Relaxed structures: Ba2TiSnO6

A uniaxial stress strained Ba2TiSnO6 along [001]. Positive strain is tensile. The atoms and the rest of the lattice relaxed, so that the only stress is the imposed one.

Ba2TiSnO6 (P4/mmm), -2.4% uniaxial strain along [001], relaxed in r2SCAN (VASP):
{"group": "P4/mmm", "cell": {"a": 5.78, "c": 3.981}, "sites": [["Ba", "2e", 0, 0.5, 0.5], ["O", "1b", 0, 0, 0.5], ["O", "1d", 0.5, 0.5, 0.5], ["O", "4j", 0.2438, 0.2438, 0], ["Sn", "1c", 0.5, 0.5, 0], ["Ti", "1a", 0, 0, 0]]}

Ba2TiSnO6 (P4/mmm), -2.4% uniaxial strain along [001], relaxed in PBE (VASP):
{"group": "P4/mmm", "cell": {"a": 5.825, "c": 4.016}, "sites": [["Ba", "2e", 0, 0.5, 0.5], ["O", "1b", 0, 0, 0.5], ["O", "1d", 0.5, 0.5, 0.5], ["O", "4j", 0.2432, 0.2432, 0], ["Sn", "1c", 0.5, 0.5, 0], ["Ti", "1a", 0, 0, 0]]}

Ba2TiSnO6 (P4/mmm), -1.2% uniaxial strain along [001], relaxed in r2SCAN (VASP):
{"group": "P4/mmm", "cell": {"a": 5.762, "c": 4.03}, "sites": [["Ba", "2e", 0, 0.5, 0.5], ["O", "1b", 0, 0, 0.5], ["O", "1d", 0.5, 0.5, 0.5], ["O", "4j", 0.2438, 0.2438, 0], ["Sn", "1c", 0.5, 0.5, 0], ["Ti", "1a", 0, 0, 0]]}

Ba2TiSnO6 (P4/mmm), -1.2% uniaxial strain along [001], relaxed in PBE (VASP):
{"group": "P4/mmm", "cell": {"a": 5.806, "c": 4.065}, "sites": [["Ba", "2e", 0, 0.5, 0.5], ["O", "1b", 0, 0, 0.5], ["O", "1d", 0.5, 0.5, 0.5], ["O", "4j", 0.2431, 0.2431, 0], ["Sn", "1c", 0.5, 0.5, 0], ["Ti", "1a", 0, 0, 0]]}

Ba2TiSnO6 (P4/mmm), +1.2% uniaxial strain along [001], relaxed in r2SCAN (VASP):
{"group": "P4/mmm", "cell": {"a": 5.727, "c": 4.128}, "sites": [["Ba", "2e", 0, 0.5, 0.5], ["O", "1b", 0, 0, 0.5], ["O", "1d", 0.5, 0.5, 0.5], ["O", "4j", 0.2437, 0.2437, 0], ["Sn", "1c", 0.5, 0.5, 0], ["Ti", "1a", 0, 0, 0]]}

Ba2TiSnO6 (P4/mmm), +1.2% uniaxial strain along [001], relaxed in PBE (VASP):
{"group": "P4/mmm", "cell": {"a": 5.771, "c": 4.164}, "sites": [["Ba", "2e", 0, 0.5, 0.5], ["O", "1b", 0, 0, 0.5], ["O", "1d", 0.5, 0.5, 0.5], ["O", "4j", 0.243, 0.243, 0], ["Sn", "1c", 0.5, 0.5, 0], ["Ti", "1a", 0, 0, 0]]}

Ba2TiSnO6 (P4/mmm), +2.4% uniaxial strain along [001], relaxed in r2SCAN (VASP):
{"group": "P4/mmm", "cell": {"a": 5.711, "c": 4.176}, "sites": [["Ba", "2e", 0, 0.5, 0.5], ["O", "1b", 0, 0, 0.5], ["O", "1d", 0.5, 0.5, 0.5], ["O", "4j", 0.2437, 0.2437, 0], ["Sn", "1c", 0.5, 0.5, 0], ["Ti", "1a", 0, 0, 0]]}

Ba2TiSnO6 (P4/mmm), +2.4% uniaxial strain along [001], relaxed in PBE (VASP):
{"group": "P4/mmm", "cell": {"a": 5.755, "c": 4.214}, "sites": [["Ba", "2e", 0, 0.5, 0.5], ["O", "1b", 0, 0, 0.5], ["O", "1d", 0.5, 0.5, 0.5], ["O", "4j", 0.243, 0.243, 0], ["Sn", "1c", 0.5, 0.5, 0], ["Ti", "1a", 0, 0, 0]]}

Ba2TiSnO6 (P4/mmm), +2.4% uniaxial strain along [001], other dimensions held, relaxed in r2SCAN (VASP):
{"group": "P4/mmm", "cell": {"a": 5.744, "c": 4.176}, "sites": [["Ba", "2e", 0, 0.5, 0.5], ["O", "1b", 0, 0, 0.5], ["O", "1d", 0.5, 0.5, 0.5], ["O", "4j", 0.2436, 0.2436, 0], ["Sn", "1c", 0.5, 0.5, 0], ["Ti", "1a", 0, 0, 0]]}

Ba2TiSnO6 (P4/mmm), +2.4% uniaxial strain along [001], other dimensions held, relaxed in PBE (VASP):
{"group": "P4/mmm", "cell": {"a": 5.788, "c": 4.214}, "sites": [["Ba", "2e", 0, 0.5, 0.5], ["O", "1b", 0, 0, 0.5], ["O", "1d", 0.5, 0.5, 0.5], ["O", "4j", 0.243, 0.243, 0], ["Sn", "1c", 0.5, 0.5, 0], ["Ti", "1a", 0, 0, 0]]}
